Crystal record: TaPbP (P4/nmm)

TaPbP was built from TaSiP (P4/nmm) by replacing Si by Pb.

r2SCAN: meta-GGA DFT (our DFT code), gave the structure
HSE06: hybrid DFT (our DFT code), relaxed for itself
PBEsol: plane-wave DFT (our DFT code), relaxed for itself
RPA@r2SCAN: random-phase approximation (VASP), at the r2SCAN geometry

Computing times, on virtual CPUs of a shared AMD EPYC server
Method | k-points | One run
r2SCAN (our DFT code) | 10×10×5 | 57 s on 1 CPU
r2SCAN (VASP) | 10×10×5 | not given
PBEsol (our DFT code) | 10×10×5 | 37 s on 1 CPU
r2SCAN+SOC (our DFT code) | 10×10×5 | 91 s on 1 CPU
HSE06 (our DFT code) | 8×8×4 | 1.7 min on 4 CPUs
HSE03 (our DFT code) | 8×8×4 | 80 s on 4 CPUs
RPA@r2SCAN (VASP) | n/a | not given
One run is the wall time to compute the 6-atom cell from scratch, at fixed geometry with those k-points, plus any analysis of its bands, orbitals and charges, which differs between methods. The RPA's time for a cell covers about twenty starts of its program, on the primitive cell and several k-meshes, which count as one run.

A machine-learned potential finds that this structure, once disturbed, distorts and gains at least 741 meV per atom. r2SCAN: This metal's phonons change too much with the k-mesh or smearing to give. The formation energy's elemental references include orthorhombic P. The RPA's numerical error is about 5 meV per atom in a crystal with a clear gap and 15 in one without, or at times three times that, so it doesn't resolve smaller differences. HSE06 tends to make a metal's bands too wide and its moments too large, so a GGA is often nearer to measurement. The density of states is a broadened average over interpolated bands, and can be 20% or more from the value at the Fermi level itself.

The crystal is tetragonal (P4/nmm). Its primitive cell in fractional coordinates:
a, b, c = 3.89, 3.89, 8.043 Å; α, β, γ = 90°, 90°, 90°
Pb 0 0 0
Pb 0.5 0.5 0
P 0.5 0 0.6131
P 0 0.5 0.3869
Ta 0.5 0 0.2981
Ta 0 0.5 0.7019

Property | r2SCAN | HSE06 | PBEsol | RPA@r2SCAN
Formation energy (eV/atom) | 0.356 | 0.346 | 0.352 | 0.317
Volume per atom (Å³) | 20.28 | 19.92 | 19.84 | n/a
Density of states at E_F (states/eV per atom) | 0.41 | 0.29 | 0.45 | n/a

It has no band gap in r2SCAN, and the states at the Fermi level are mainly Ta d. It has none in HSE06 or HSE03 either.

At 0 K, r2SCAN finds it unstable, with imaginary vibration at the zone centre (down to 102i cm⁻¹). In r2SCAN it is unstable against its elements.